Relaxed structures: Ba2ZnGa4Si3

One point defect at a time was put into Ba2ZnGa4Si3: Si vacancy (4-fold site); Si vacancy (5-fold site). The perfect cell has 30 atoms. Its lattice was held, and the atoms relaxed.

Ba2ZnGa4Si3 (P-4m2), relaxed in r2SCAN (VASP):
{"group": "P-4m2", "cell": {"a": 4.629, "c": 10.07}, "sites": [["Ba", "2g", 0, 0.5, 0.7543], ["Ga", "1c", 0.5, 0.5, 0.5], ["Ga", "1d", 0, 0, 0.5], ["Ga", "2g", 0, 0.5, 0.1236], ["Si", "1b", 0.5, 0.5, 0], ["Si", "2g", 0, 0.5, 0.3786], ["Zn", "1a", 0, 0, 0]]}

Ba2ZnGa4Si3 (P-4m2), relaxed in PBEsol (VASP):
{"group": "P-4m2", "cell": {"a": 4.585, "c": 9.942}, "sites": [["Ba", "2g", 0, 0.5, 0.754], ["Ga", "1c", 0.5, 0.5, 0.5], ["Ga", "1d", 0, 0, 0.5], ["Ga", "2g", 0, 0.5, 0.1237], ["Si", "1b", 0.5, 0.5, 0], ["Si", "2g", 0, 0.5, 0.3781], ["Zn", "1a", 0, 0, 0]]}

A neutral Si vacancy (4-fold site) in Ba2ZnGa4Si3 (P-4m2), 30-atom cell, relaxed in r2SCAN (VASP):
{"group": "C222", "cell": {"a": 6.547, "b": 19.64, "c": 10.07}, "sites": [["Ba", "4k", 0.25, 0.25, 0.7485], ["Ba", "8l", 0.2427, 0.4187, 0.2389], ["Ga", "2c", 0, 0.5, 0.5], ["Ga", "2d", 0, 0, 0.5], ["Ga", "4h", 0, 0.1652, 0.5], ["Ga", "4h", 0, 0.3348, 0.5], ["Ga", "4k", 0.25, 0.25, 0.1261], ["Ga", "8l", 0.2355, 0.0879, 0.8797], ["Si", "4g", 0, 0.1731, 0], ["Si", "4k", 0.25, 0.25, 0.3784], ["Si", "8l", 0.2459, 0.084, 0.6232], ["Zn", "2a", 0, 0, 0], ["Zn", "4g", 0, 0.3361, 0]]}

A neutral Si vacancy (4-fold site) in Ba2ZnGa4Si3 (P-4m2), 30-atom cell, relaxed in PBEsol (VASP):
{"group": "C222", "cell": {"a": 6.484, "b": 19.452, "c": 9.942}, "sites": [["Ba", "4k", 0.25, 0.25, 0.7494], ["Ba", "8l", 0.2443, 0.4181, 0.2404], ["Ga", "2c", 0, 0.5, 0.5], ["Ga", "2d", 0, 0, 0.5], ["Ga", "4h", 0, 0.1653, 0.5], ["Ga", "4h", 0, 0.3348, 0.5], ["Ga", "4k", 0.25, 0.25, 0.1264], ["Ga", "8l", 0.2402, 0.0862, 0.8808], ["Si", "4g", 0, 0.1717, 0], ["Si", "4k", 0.25, 0.25, 0.3787], ["Si", "8l", 0.2472, 0.0837, 0.6247], ["Zn", "2a", 0, 0, 0], ["Zn", "4g", 0, 0.335, 0]]}

A neutral Si vacancy (5-fold site) in Ba2ZnGa4Si3 (P-4m2), 30-atom cell, relaxed in r2SCAN (VASP):
29
Lattice="-4.6291 -4.6291 0 0 0 -10.07 4.6291 -9.2582 0" pbc="T T T"
Si 2.304 -11.576 -10.04
Si 2.325 -6.941 -10.04
Ga 2.315 -9.258 -8.845
Ga -2.303 -4.622 -8.812
Ga 2.303 -4.636 -8.812
Ba 0 -6.949 -7.59
Ba 0 -2.309 -7.59
Ba 0 -11.573 -7.53
Si -2.294 -9.287 -6.251
Si 2.315 -9.258 -6.327
Si -2.335 -4.601 -6.251
Ga -2.315 -6.944 -5.058
Ga 0 -4.629 -5.059
Ga 2.289 -11.503 -5.004
Ga 0.068 -9.293 -4.996
Ga 4.561 -9.224 -4.996
Ga 2.34 -7.014 -5.004
Si -0.008 -6.94 -3.822
Si 0.008 -2.318 -3.822
Ba -2.286 -9.289 -2.529
Ba -2.343 -4.598 -2.529
Ba 2.315 -9.258 -2.448
Ga 0 -11.573 -1.287
Ga -0.004 -6.935 -1.249
Ga 0.004 -2.323 -1.249
Zn 0.019 -13.866 -0.006
Zn -0.019 -9.28 -0.006
Si -2.315 -6.944 -0.014
Zn 0 -4.629 -0.013

A neutral Si vacancy (5-fold site) in Ba2ZnGa4Si3 (P-4m2), 30-atom cell, relaxed in PBEsol (VASP):
29
Lattice="-4.5848 -4.5848 0 0 0 -9.9425 4.5848 -9.1696 0" pbc="T T T"
Si 2.246 -11.478 -9.932
Si 2.339 -6.862 -9.932
Ga 2.292 -9.17 -8.744
Ga -2.279 -4.585 -8.695
Ga 2.279 -4.585 -8.695
Ba 0 -11.462 -7.457
Ba 0.017 -6.896 -7.48
Ba -0.017 -2.274 -7.48
Si -2.269 -9.2 -6.17
Si 2.292 -9.17 -6.242
Si -2.316 -4.555 -6.17
Ga -2.292 -6.877 -4.994
Ga 0 -4.585 -4.991
Ga 2.211 -11.403 -4.913
Ga 0.056 -9.264 -4.902
Ga 4.529 -9.075 -4.902
Ga 2.374 -6.937 -4.913
Si 0.009 -6.892 -3.767
Si -0.009 -2.277 -3.767
Ba -2.29 -4.587 -2.49
Ba 2.29 -4.583 -2.49
Ba 2.292 -9.17 -2.417
Ga 0 -11.462 -1.408
Ga 0.013 -6.882 -1.224
Ga -0.013 -2.287 -1.224
Zn 0.022 -13.702 -0.019
Zn -0.022 -9.222 -0.019
Si -2.292 -6.877 -0.001
Zn 0 -4.585 -0.002
